Relaxed structures: RbBeCl3

In RbBeCl3, one Cl atom in 18 (4-fold site) was replaced by F or Br. All runs used one cell of 30 atoms, in which the atoms and the lattice relaxed.

F substituting for Cl (4-fold site) in RbBeCl3 (C2/m), 1 in 18, relaxed in HSE06:
30
Lattice="0.0576 8.8548 -0.0403 6.0192 -4.3643 -5.34 -10.9694 -0.0452 -5.5286" pbc="T T T"
Cl -3.867 -2.508 -9.724
Cl -3.841 2.488 -9.719
Rb -8.762 -0.118 -6.937
Rb -3.159 4.549 -6.851
Rb 2.43 0.053 -6.831
Cl -0.749 -1.938 -6.6
Cl -4.128 0.088 -6.593
Cl -0.673 1.953 -6.627
Cl -6.545 2.405 -6.649
Cl 1.58 4.437 -6.451
Cl -6.171 6.245 -6.527
Be -5.306 1.384 -5.497
Be -5.065 -1.397 -5.395
Be 6.001 1.417 -5.377
Be 0.42 3.06 -5.405
Be 0.424 5.816 -5.43
F -3.992 6.793 -4.624
Cl -6.303 -0.037 -4.371
Cl -0.754 4.453 -4.4
Cl 4.86 0.04 -4.32
Cl -4.197 2.576 -4.344
Cl 1.491 -1.944 -4.186
Cl 1.543 1.998 -4.183
Rb -1.896 -0.082 -3.987
Rb -7.54 4.337 -4.028
Rb 3.999 4.46 -3.923
Cl -1.188 1.958 -1.241
Cl -1.161 6.856 -1.24
Cl 1.134 4.405 -1.07
Be -0.034 3.023 -0.046

F substituting for Cl (4-fold site) in RbBeCl3 (C2/m), 1 in 18, relaxed in PBEsol:
30
Lattice="0.0545 8.7303 -0.038 5.8003 -4.3044 -5.1725 -10.6761 -0.0437 -5.4758" pbc="T T T"
Cl -3.784 -2.484 -9.486
Cl -3.781 2.481 -9.478
Rb -8.56 -0.109 -6.829
Rb 2.312 0.052 -6.658
Rb -3.118 4.496 -6.707
Cl -6.407 2.398 -6.554
Cl -0.774 -1.885 -6.484
Cl -4.013 0.074 -6.513
Cl -0.729 1.909 -6.492
Cl -6.093 6.154 -6.472
Cl 1.533 4.369 -6.313
Be -5.179 1.364 -5.403
Be -4.961 -1.399 -5.331
Be 0.363 3.011 -5.265
Be 0.378 5.745 -5.298
Be 5.781 1.408 -5.199
F -3.894 6.627 -4.569
Cl -6.178 -0.05 -4.279
Cl -0.806 4.4 -4.261
Cl -4.067 2.54 -4.243
Cl 1.439 -1.887 -4.055
Cl 4.639 0.037 -4.147
Cl 1.475 1.943 -4.041
Rb -7.332 4.293 -3.986
Rb -1.855 -0.078 -3.916
Rb 3.849 4.4 -3.794
Cl -1.164 1.898 -1.233
Cl -1.152 6.787 -1.236
Cl 1.137 4.351 -1.064
Be -0.025 2.974 -0.036

F substituting for Cl (4-fold site) in RbBeCl3 (C2/m), 1 in 18, relaxed in r2SCAN:
30
Lattice="0.0541 8.8172 -0.025 5.7702 -4.3549 -5.147 -10.7426 -0.0519 -5.5792" pbc="T T T"
Cl -3.881 -2.513 -9.555
Cl -3.858 2.477 -9.524
Rb -8.638 -0.118 -6.954
Rb -3.171 4.509 -6.79
Rb 2.287 0.082 -6.73
Cl -6.44 2.394 -6.625
Cl -0.834 -1.921 -6.515
Cl -4.053 0.036 -6.542
Cl -0.775 1.939 -6.521
Cl -6.156 6.209 -6.517
Cl 1.492 4.413 -6.326
Be -5.231 1.354 -5.454
Be -5.032 -1.442 -5.363
Be 0.313 3.038 -5.282
Be 0.33 5.806 -5.315
Be 5.768 1.423 -5.154
F -3.989 6.67 -4.571
Cl -6.255 -0.062 -4.331
Cl -4.119 2.534 -4.288
Cl -0.86 4.444 -4.273
Cl 1.389 -1.906 -4.086
Cl 4.609 0.036 -4.117
Cl 1.423 1.964 -4.056
Rb -7.371 4.319 -4.024
Rb -1.897 -0.088 -3.911
Rb 3.804 4.449 -3.733
Cl -1.158 1.936 -1.241
Cl -1.121 6.87 -1.221
Cl 1.155 4.402 -1.055
Be -0.021 3.008 -0.034

Br substituting for Cl (4-fold site) in RbBeCl3 (C2/m), 1 in 18, relaxed in HSE06:
30
Lattice="-0.0397 8.909 -0.0164 6.1623 -4.471 -5.4569 -11.0336 0.0586 -5.5167" pbc="T T T"
Be -4.877 -1.339 -10.965
Cl -6.031 0.042 -9.93
Cl -3.739 -2.428 -9.765
Cl -3.744 2.513 -9.792
Rb -8.939 0.08 -6.955
Rb -3.137 4.434 -6.989
Rb 2.568 -0.069 -6.865
Cl -6.569 6.526 -6.755
Cl -0.682 -1.966 -6.652
Cl -0.745 1.984 -6.68
Cl -6.422 2.574 -6.697
Cl -4.196 0.049 -6.582
Cl 1.546 4.457 -6.529
Be -5.384 -1.294 -5.565
Be -5.307 1.442 -5.515
Be 0.401 3.076 -5.49
Be 0.4 5.832 -5.473
Be -11.048 5.889 -5.526
Cl -6.495 0.079 -4.49
Cl -0.745 4.448 -4.438
Cl 1.579 -1.995 -4.252
Cl 1.534 1.968 -4.299
Cl -4.143 2.481 -4.306
Br -4.207 6.401 -4.274
Rb -7.452 4.512 -4.072
Rb -1.695 0.041 -4.05
Rb 3.983 4.436 -4.033
Cl -1.135 1.961 -1.181
Cl -1.152 6.927 -1.198
Cl 1.132 4.445 -1.049

Br substituting for Cl (4-fold site) in RbBeCl3 (C2/m), 1 in 18, relaxed in PBEsol:
30
Lattice="-0.0304 8.7933 -0.0158 5.8957 -4.4078 -5.2689 -10.7076 0.0474 -5.4909" pbc="T T T"
Be -4.816 -1.335 -10.748
Cl -5.972 0.037 -9.716
Cl -3.699 2.505 -9.581
Cl -3.689 -2.423 -9.54
Rb -8.697 0.074 -6.886
Rb -3.101 4.379 -6.861
Rb 2.406 -0.073 -6.685
Cl -6.405 6.407 -6.675
Cl -0.794 1.935 -6.556
Cl -6.283 2.553 -6.628
Cl -0.74 -1.916 -6.524
Cl -4.055 0.047 -6.498
Cl 1.488 4.4 -6.394
Be -5.245 -1.29 -5.48
Be -5.175 1.427 -5.436
Be 0.339 3.027 -5.358
Be 0.338 5.762 -5.337
Cl -6.365 0.074 -4.41
Cl -0.811 4.387 -4.307
Cl 1.461 1.918 -4.159
Cl -4.028 2.475 -4.221
Br -4.069 6.303 -4.18
Cl 1.496 -1.952 -4.105
Rb -1.663 0.043 -3.957
Rb -7.231 4.444 -4.035
Rb 3.82 4.376 -3.892
Cl -1.121 1.91 -1.185
Cl -1.147 6.852 -1.215
Cl 1.138 4.385 -1.048
Be -0.015 5.762 -0.015

Br substituting for Cl (4-fold site) in RbBeCl3 (C2/m), 1 in 18, relaxed in r2SCAN:
30
Lattice="-0.0298 8.8942 -0.012 5.8665 -4.4604 -5.2289 -10.7962 0.0444 -5.6047" pbc="T T T"
Be -4.934 -1.356 -10.82
Cl -6.099 0.032 -9.79
Cl -3.808 -2.446 -9.605
Cl -3.823 2.521 -9.649
Rb -8.773 0.075 -7.023
Rb -3.161 4.428 -6.943
Rb 2.369 -0.079 -6.717
Cl -6.353 2.57 -6.69
Cl -6.471 6.487 -6.745
Cl -4.118 0.047 -6.562
Cl -0.843 1.965 -6.565
Cl -0.787 -1.951 -6.543
Cl 1.447 4.449 -6.401
Be -5.313 -1.308 -5.548
Be -5.245 1.441 -5.495
Be 0.293 3.059 -5.365
Be 0.29 5.827 -5.344
Cl -6.44 0.068 -4.475
Cl -4.099 2.487 -4.273
Cl -0.863 4.435 -4.313
Cl 1.416 1.948 -4.162
Br -4.135 6.38 -4.239
Cl 1.446 -1.985 -4.111
Rb -7.314 4.491 -4.069
Rb -1.717 0.037 -3.941
Rb 3.783 4.424 -3.826
Cl -1.118 1.942 -1.189
Cl -1.151 6.919 -1.221
Cl 1.144 4.437 -1.045
Be -0.018 5.83 -0.016
